Orthorhombic Pd6AgAlGa from first principles

Pd6AgAlGa was built from Pd6CuAl2 (Fmmm) by replacing Cu by Ag, then replacing 50% of the Al by Ga in an ordered pattern.

The geometry is from r2SCAN (our DFT code, 500 eV cutoff) under symmetry constraints. Values from the hybrid HSE06 (our DFT code), PBEsol (our DFT code) and the machine-learned potential MACE-MPA-0 follow a separate relaxation.

Computing times, on virtual CPUs of a shared AMD EPYC server
Method | k-points | One run
r2SCAN (our DFT code) | 9×9×9 | 3.1 min on 1 CPU
PBEsol (our DFT code) | 9×9×9 | 2.2 min on 1 CPU
MS2 (VASP) | 9×9×9 | not given
SCAN+rVV10 (VASP) | 9×9×9 | not given
HSE06 (our DFT code) | 9×9×9 | 74 s on 16 CPUs
MACE-MPA-0 | n/a | under 1 s on 1 CPU
One run is the wall time to compute the 9-atom cell from scratch, at fixed geometry with those k-points, plus any analysis of its bands, orbitals and charges, which differs between methods.

HSE06 tends to make a metal's bands too wide and its moments too large, so a GGA is often nearer to measurement. The density of states is a broadened average over interpolated bands, and can be 20% or more from the value at the Fermi level itself.

The crystal is orthorhombic (Fmm2). Its primitive cell in extended XYZ format, in Å:
9
Lattice="4.2037 0 0 -2.1018 -5.0712 0 -2.1018 0 -6.2775" pbc="T T T"
Ga 2.102 0 -1.987
Al 0 0 -4.293
Ag 2.102 0 -6.276
Pd 0 -1.664 -6.262
Pd -2.102 -3.407 -6.262
Pd 0 -3.53 -4.096
Pd 0 -1.54 -2.196
Pd 2.102 -1.542 -4.096
Pd -2.102 -3.531 -2.196

Formation energy (eV/atom): r2SCAN gives −0.479, HSE06 gives −0.617, PBEsol gives −0.477, MACE-MPA-0 gives −0.468
Volume per atom (Å³): r2SCAN gives 14.87, HSE06 gives 14.95, PBEsol gives 14.56, MACE-MPA-0 gives 15.35
Bulk modulus (GPa): r2SCAN gives 162, PBEsol gives 176, MACE-MPA-0 gives 139
Density of states within 0.4 eV of E_F (states/eV per atom): r2SCAN gives 0.34, HSE06 gives 0.26, PBEsol gives 0.38
Shear modulus (GPa): r2SCAN gives 46, PBEsol gives 50, MACE-MPA-0 gives 42
Debye temperature from elasticity (K): r2SCAN gives 285, PBEsol gives 297, MACE-MPA-0 gives 275

It has no band gap in r2SCAN. It has none in HSE06 either.

At 0 K, PBEsol finds no imaginary vibration at the zone centre.